Relaxed structures: Ta2Nb3VN6

In Ta2Nb3VN6, every Nb atom was replaced by Zr or Ru. Each began in the structure of Ta2Nb3VN6, and the atoms and the lattice relaxed within its symmetry.

Ta2Nb3VN6 (P-6m2), relaxed in optPBE-vdW (VASP):
{"group": "P-6m2", "cell": {"a": 2.961, "c": 16.641}, "sites": [["N", "2g", 0, 0, 0.0774], ["N", "2g", 0, 0, 0.2459], ["N", "2g", 0, 0, 0.4154], ["Nb", "1d", "1/3", "2/3", 0.5], ["Nb", "2i", "2/3", "1/3", 0.331], ["Ta", "2h", "1/3", "2/3", 0.1609], ["V", "1e", "2/3", "1/3", 0]]}

Ta2Nb3VN6 (P-6m2), relaxed in LAK (VASP):
{"group": "P-6m2", "cell": {"a": 2.973, "c": 16.859}, "sites": [["N", "2g", 0, 0, 0.0768], ["N", "2g", 0, 0, 0.2432], ["N", "2g", 0, 0, 0.4147], ["Nb", "1d", "1/3", "2/3", 0.5], ["Nb", "2i", "2/3", "1/3", 0.3297], ["Ta", "2h", "1/3", "2/3", 0.1596], ["V", "1e", "2/3", "1/3", 0]]}

Ta2Zr3VN6 (P-6m2), relaxed in PBEsol (our DFT code):
{"group": "P-6m2", "cell": {"a": 3.028, "c": 16.255}, "sites": [["N", "2g", 0, 0, 0.0774], ["N", "2g", 0, 0, 0.2396], ["N", "2g", 0, 0, 0.4138], ["Ta", "2h", "1/3", "2/3", 0.1594], ["V", "1e", "2/3", "1/3", 0], ["Zr", "1d", "1/3", "2/3", 0.5], ["Zr", "2i", "2/3", "1/3", 0.3293]]}

Ta2Zr3VN6 (P-6m2), relaxed in optPBE-vdW (VASP):
{"group": "P-6m2", "cell": {"a": 3.064, "c": 16.529}, "sites": [["N", "2g", 0, 0, 0.0779], ["N", "2g", 0, 0, 0.2402], ["N", "2g", 0, 0, 0.414], ["Ta", "2h", "1/3", "2/3", 0.1599], ["V", "1e", "2/3", "1/3", 0], ["Zr", "1d", "1/3", "2/3", 0.5], ["Zr", "2i", "2/3", "1/3", 0.3298]]}

Ta2Zr3VN6 (P-6m2), relaxed in LAK (VASP):
{"group": "P-6m2", "cell": {"a": 3.07, "c": 16.598}, "sites": [["N", "2g", 0, 0, 0.0784], ["N", "2g", 0, 0, 0.2406], ["N", "2g", 0, 0, 0.4143], ["Ta", "2h", "1/3", "2/3", 0.1603], ["V", "1e", "2/3", "1/3", 0], ["Zr", "1d", "1/3", "2/3", 0.5], ["Zr", "2i", "2/3", "1/3", 0.3302]]}

Ta2Ru3VN6 (P-6m2), unstable to distortion according to a learned potential, relaxed in PBEsol (our DFT code):
{"group": "P-6m2", "cell": {"a": 2.96, "c": 15.895}, "sites": [["N", "2g", 0, 0, 0.0773], ["N", "2g", 0, 0, 0.241], ["N", "2g", 0, 0, 0.4161], ["Ru", "1d", "1/3", "2/3", 0.5], ["Ru", "2i", "2/3", "1/3", 0.3509], ["Ta", "2h", "1/3", "2/3", 0.1654], ["V", "1e", "2/3", "1/3", 0]]}

Ta2Ru3VN6 (P-6m2), unstable to distortion according to a learned potential, relaxed in optPBE-vdW (VASP):
{"group": "P-6m2", "cell": {"a": 2.995, "c": 16.394}, "sites": [["N", "2g", 0, 0, 0.0761], ["N", "2g", 0, 0, 0.2369], ["N", "2g", 0, 0, 0.4158], ["Ru", "1d", "1/3", "2/3", 0.5], ["Ru", "2i", "2/3", "1/3", 0.3517], ["Ta", "2h", "1/3", "2/3", 0.1641], ["V", "1e", "2/3", "1/3", 0]]}

Ta2Ru3VN6 (P-6m2), unstable to distortion according to a learned potential, relaxed in LAK (VASP):
{"group": "P-6m2", "cell": {"a": 3.009, "c": 16.584}, "sites": [["N", "2g", 0, 0, 0.0752], ["N", "2g", 0, 0, 0.2333], ["N", "2g", 0, 0, 0.4153], ["Ru", "1d", "1/3", "2/3", 0.5], ["Ru", "2i", "2/3", "1/3", 0.3539], ["Ta", "2h", "1/3", "2/3", 0.1636], ["V", "1e", "2/3", "1/3", 0]]}

Ta2Ru3VN6 (P-6m2), held on the lattice of Ta2Nb3VN6, relaxed in r2SCAN (our DFT code):
{"group": "P-6m2", "cell": {"a": 2.938, "c": 16.554}, "sites": [["N", "2g", 0, 0, 0.0752], ["N", "2g", 0, 0, 0.2353], ["N", "2g", 0, 0, 0.416], ["Ru", "1d", "1/3", "2/3", 0.5], ["Ru", "2i", "2/3", "1/3", 0.3496], ["Ta", "2h", "1/3", "2/3", 0.1631], ["V", "1e", "2/3", "1/3", 0]]}

Ta2Ru3VN6 (P-6m2), held on the lattice of Ta2Nb3VN6, relaxed in PBEsol (our DFT code):
{"group": "P-6m2", "cell": {"a": 2.93, "c": 16.345}, "sites": [["N", "2g", 0, 0, 0.0755], ["N", "2g", 0, 0, 0.2376], ["N", "2g", 0, 0, 0.4168], ["Ru", "1d", "1/3", "2/3", 0.5], ["Ru", "2i", "2/3", "1/3", 0.3498], ["Ta", "2h", "1/3", "2/3", 0.1635], ["V", "1e", "2/3", "1/3", 0]]}

Ta2Ru3VN6 (P-6m2), held on the lattice of Ta2Nb3VN6, relaxed in optPBE-vdW (VASP):
{"group": "P-6m2", "cell": {"a": 2.961, "c": 16.641}, "sites": [["N", "2g", 0, 0, 0.0751], ["N", "2g", 0, 0, 0.2354], ["N", "2g", 0, 0, 0.4163], ["Ru", "1d", "1/3", "2/3", 0.5], ["Ru", "2i", "2/3", "1/3", 0.3486], ["Ta", "2h", "1/3", "2/3", 0.1627], ["V", "1e", "2/3", "1/3", 0]]}

Ta2Ru3VN6 (P-6m2), held on the lattice of Ta2Nb3VN6, relaxed in LAK (VASP):
{"group": "P-6m2", "cell": {"a": 2.973, "c": 16.859}, "sites": [["N", "2g", 0, 0, 0.0744], ["N", "2g", 0, 0, 0.2316], ["N", "2g", 0, 0, 0.4158], ["Ru", "1d", "1/3", "2/3", 0.5], ["Ru", "2i", "2/3", "1/3", 0.3516], ["Ta", "2h", "1/3", "2/3", 0.1621], ["V", "1e", "2/3", "1/3", 0]]}
